Computed properties of CoPtSe4 (C2/m)

This crystal was derived from CoPtSe4 (P2/m) by rearranging the Co and Pt atoms into a pattern of space group C2/m.

How was it computed?
We optimised the atoms and lattice with plane-wave r2SCAN+rVV10 in our DFT code, keeping the symmetry. We then ran the hybrid HSE06 (our DFT code) on the result. For comparison we relaxed it with rVV10 (our DFT code).

Computing times, on virtual CPUs of a shared AMD EPYC server
Method | k-points | One run
r2SCAN+rVV10 (our DFT code) | 5×5×5 | 2.4 min on 6 CPUs
r2SCAN+rVV10 (VASP) | 5×5×5 | not given
rVV10 (our DFT code) | 5×5×5 | 3.5 min on 2 CPUs
r2SCAN (our DFT code) | 5×5×5 | 88 s on 4 CPUs
HSE06 (our DFT code) | 5×5×5 | 4 min on 16 CPUs
HSEsol (our DFT code) | 5×5×5 | 4 min on 16 CPUs
PBEsol+DMFT (w2dynamics) | 4×4×4 | not given
One run is the wall time to compute the 24-atom cell from scratch, at fixed geometry with those k-points, plus any analysis of its bands, orbitals and charges, which differs between methods. DMFT's k-points and times are for primitive cells, which can have fewer atoms, and one run covers its bands and all the iterations of its loop.

The properties listed below are for a state with no moment on Co. HSE06 tends to make a metal's bands too wide and its moments too large, so a GGA is often nearer to measurement. The density of states is a broadened average over interpolated bands, and can be 20% or more from the value at the Fermi level itself. The k-mesh alone can make changes of about 3% in the density of states, so its trend here is hardly resolved.

Where are the atoms?
data_CoPtSe4
_symmetry_space_group_name_H-M 'C2/m'
_symmetry_Int_Tables_number 12
_cell_length_a 10.041
_cell_length_b 14.521
_cell_length_c 8.016
_cell_angle_alpha 90
_cell_angle_beta 128.42
_cell_angle_gamma 90
loop_
_atom_site_label
_atom_site_fract_x
_atom_site_fract_y
_atom_site_fract_z
Co1 0 0.125 0
Pt1 0 0.3723 0
Se1 0.2836 0.1314 0.3224
Se2 0.2035 0.1304 0.6581
Se3 0.4661 0.2562 0.1761
Se4 0.4542 0 0.1707
Se5 0.0477 0 0.8518
Co2 0.25 0.25 0.5
Pt2 0.2458 0 0.4902

What does the calculation predict?
Method | Formation energy (eV/atom) | Volume per atom (Å³) | Density of states within 0.4 eV of E_F (states/eV per atom)
r2SCAN+rVV10 | −0.385 | 19.08 | 0.35
HSE06 | n/a | n/a | 0.24
rVV10 | −0.309 | 20.18 | 0.49

It has no band gap in r2SCAN+rVV10, and the states at the Fermi level are mainly Se p and Co d. It has none in HSE06 or HSEsol either. Dynamical mean-field theory (PBEsol+DMFT in w2dynamics; U = 7.3 eV and J = 0.88 eV on Co d; a static U of 3 eV on Se p) describes the paramagnet at 600 K. Such results depend on U and J, and some true Mott insulators stay metals. The paramagnet is a Fermi liquid. It has a mass enhancement of 1.1 and no large unscreened d moment.